Relaxed structures: InAlNSb

In InAlNSb, every Al atom was replaced by B or Ga. Each began in the structure of InAlNSb, and the atoms and the lattice relaxed within its symmetry.

InAlNSb (P3m1), unstable to distortion according to a learned potential, relaxed in r2SCAN (VASP):
{"group": "P3m1", "cell": {"a": 3.39, "c": 16.25}, "sites": [["Al", "1c", "2/3", "1/3", 0.5977], ["Al", "1c", "2/3", "1/3", 0.9322], ["In", "1a", 0, 0, 0.2732], ["In", "1a", 0, 0, 0.7641], ["N", "1a", 0, 0, 0.8984], ["N", "1c", "2/3", "1/3", 0.7106], ["Sb", "1a", 0, 0, 0.4853], ["Sb", "1c", "2/3", "1/3", 0.0985]]}

InAlNSb (P3m1), unstable to distortion according to a learned potential, relaxed in PBEsol (VASP):
{"group": "P3m1", "cell": {"a": 3.338, "c": 16.155}, "sites": [["Al", "1c", "2/3", "1/3", 0.5964], ["Al", "1c", "2/3", "1/3", 0.9345], ["In", "1a", 0, 0, 0.2749], ["In", "1a", 0, 0, 0.7657], ["N", "1a", 0, 0, 0.9012], ["N", "1c", "2/3", "1/3", 0.7107], ["Sb", "1a", 0, 0, 0.4737], ["Sb", "1c", "2/3", "1/3", 0.1029]]}

InBNSb (P3m1), unstable to distortion according to a learned potential, relaxed in r2SCAN (VASP):
{"group": "P3m1", "cell": {"a": 3.232, "c": 15.344}, "sites": [["B", "1c", "2/3", "1/3", 0.5973], ["B", "1c", "2/3", "1/3", 0.9293], ["In", "1a", 0, 0, 0.2965], ["In", "1a", 0, 0, 0.7573], ["N", "1a", 0, 0, 0.8977], ["N", "1c", "2/3", "1/3", 0.6909], ["Sb", "1a", 0, 0, 0.5111], ["Sb", "1c", "2/3", "1/3", 0.0799]]}

InBNSb (P3m1), unstable to distortion according to a learned potential, relaxed in PBEsol (VASP):
{"group": "P3m1", "cell": {"a": 3.177, "c": 15.272}, "sites": [["B", "1c", "2/3", "1/3", 0.5968], ["B", "1c", "2/3", "1/3", 0.9325], ["In", "1a", 0, 0, 0.2873], ["In", "1a", 0, 0, 0.7606], ["N", "1a", 0, 0, 0.9035], ["N", "1c", "2/3", "1/3", 0.6894], ["Sb", "1a", 0, 0, 0.5051], ["Sb", "1c", "2/3", "1/3", 0.0847]]}

InGaNSb (P3m1), unstable to distortion according to a learned potential, relaxed in r2SCAN (VASP):
{"group": "P3m1", "cell": {"a": 3.432, "c": 16.294}, "sites": [["Ga", "1c", "2/3", "1/3", 0.5962], ["Ga", "1c", "2/3", "1/3", 0.9344], ["In", "1a", 0, 0, 0.2716], ["In", "1a", 0, 0, 0.764], ["N", "1a", 0, 0, 0.8962], ["N", "1c", "2/3", "1/3", 0.7122], ["Sb", "1a", 0, 0, 0.4861], ["Sb", "1c", "2/3", "1/3", 0.0994]]}

InGaNSb (P3m1), unstable to distortion according to a learned potential, relaxed in PBEsol (VASP):
{"group": "P3m1", "cell": {"a": 3.347, "c": 16.342}, "sites": [["Ga", "1c", "2/3", "1/3", 0.5968], ["Ga", "1c", "2/3", "1/3", 0.9376], ["In", "1a", 0, 0, 0.2734], ["In", "1a", 0, 0, 0.7672], ["N", "1a", 0, 0, 0.8997], ["N", "1c", "2/3", "1/3", 0.7133], ["Sb", "1a", 0, 0, 0.4694], ["Sb", "1c", "2/3", "1/3", 0.1027]]}

InGaNSb (P3m1), held on the lattice of InAlNSb, relaxed in r2SCAN (VASP):
{"group": "P3m1", "cell": {"a": 3.39, "c": 16.25}, "sites": [["Ga", "1c", "2/3", "1/3", 0.5946], ["Ga", "1c", "2/3", "1/3", 0.9354], ["In", "1a", 0, 0, 0.2757], ["In", "1a", 0, 0, 0.764], ["N", "1a", 0, 0, 0.8965], ["N", "1c", "2/3", "1/3", 0.7108], ["Sb", "1a", 0, 0, 0.4827], ["Sb", "1c", "2/3", "1/3", 0.1003]]}

InGaNSb (P3m1), held on the lattice of InAlNSb, relaxed in PBEsol (VASP):
{"group": "P3m1", "cell": {"a": 3.34, "c": 16.149}, "sites": [["Ga", "1c", "2/3", "1/3", 0.5953], ["Ga", "1c", "2/3", "1/3", 0.9386], ["In", "1a", 0, 0, 0.2734], ["In", "1a", 0, 0, 0.767], ["N", "1a", 0, 0, 0.9005], ["N", "1c", "2/3", "1/3", 0.7128], ["Sb", "1a", 0, 0, 0.4679], ["Sb", "1c", "2/3", "1/3", 0.1045]]}
